Crystal record: Ga4AlAs2Sb3 (Cm)

The starting structure is that of GaSb (F-43m), with 1/5 of the Ga replaced by Al and 2/5 of the Sb replaced by As in one ordered arrangement.

Method
We optimised the atoms and lattice with plane-wave r2SCAN in our DFT code, keeping the symmetry. For comparison we relaxed it with the hybrid HSE06 (our DFT code) and PBEsol (our DFT code).

Computing times, on virtual CPUs of a shared AMD EPYC server
Method | k-points | One run
r2SCAN (our DFT code) | 6×6×6 | 2.8 min on 1 CPU
PBEsol (our DFT code) | 6×6×6 | 2.1 min on 1 CPU
r2SCAN+rVV10 (our DFT code) | 6×6×6 | 57 s on 2 CPUs
B3LYP (our DFT code) | 4×4×4 | 63 s on 4 CPUs
HSE06 (our DFT code) | 4×4×4 | 1.7 min on 2 CPUs
One run is the wall time to compute the 10-atom cell from scratch, at fixed geometry with those k-points, plus any analysis of its bands, orbitals and charges, which differs between methods. Semilocal runs correct the energies, forces and stresses of B3LYP (our DFT code) and HSE06 (our DFT code) for a coarse k-mesh, and a single run's time leaves them out.

Spin-orbit coupling is left out of the properties listed below, though the crystal holds Sb. The HSE06 k-mesh is coarse, which can put its gap about 0.05 eV off.

Structure
Monoclinic, Cm (No. 8), with a = 13.940 Å, b = 4.214 Å, c = 10.315 Å, β = 119.6°
Al 2a (0.8128, 0, 0.2162)
Ga 2a (0.0041, 0, 0.0003), 2a (0.5979, 0, 0.4130), 2a (0.3866, 0, 0.5842), 2a (0.1998, 0, 0.7869)
As 2a (0.4021, 0, 0.3541), 2a (0.1955, 0, 0.5455)
Sb 2a (0.6057, 0, 0.1612), 2a (0.9950, 0, 0.7392), 2a (0.8005, 0, 0.9495)

Stability
At 0 K, r2SCAN finds no imaginary vibration at the zone centre.

Properties
Band gap (eV): r2SCAN gives 0.72, HSE06 gives 1.03, PBEsol gives 0.27
Formation energy (eV/atom): r2SCAN gives −0.318, HSE06 gives −0.332, PBEsol gives −0.189
Volume per atom (Å³): r2SCAN gives 26.35, HSE06 gives 26.45, PBEsol gives 26.14
Bulk modulus (GPa): PBEsol gives 58

In r2SCAN the gap is direct. GAM in the program VASP disagrees on the volume per atom, giving 28.57 Å³.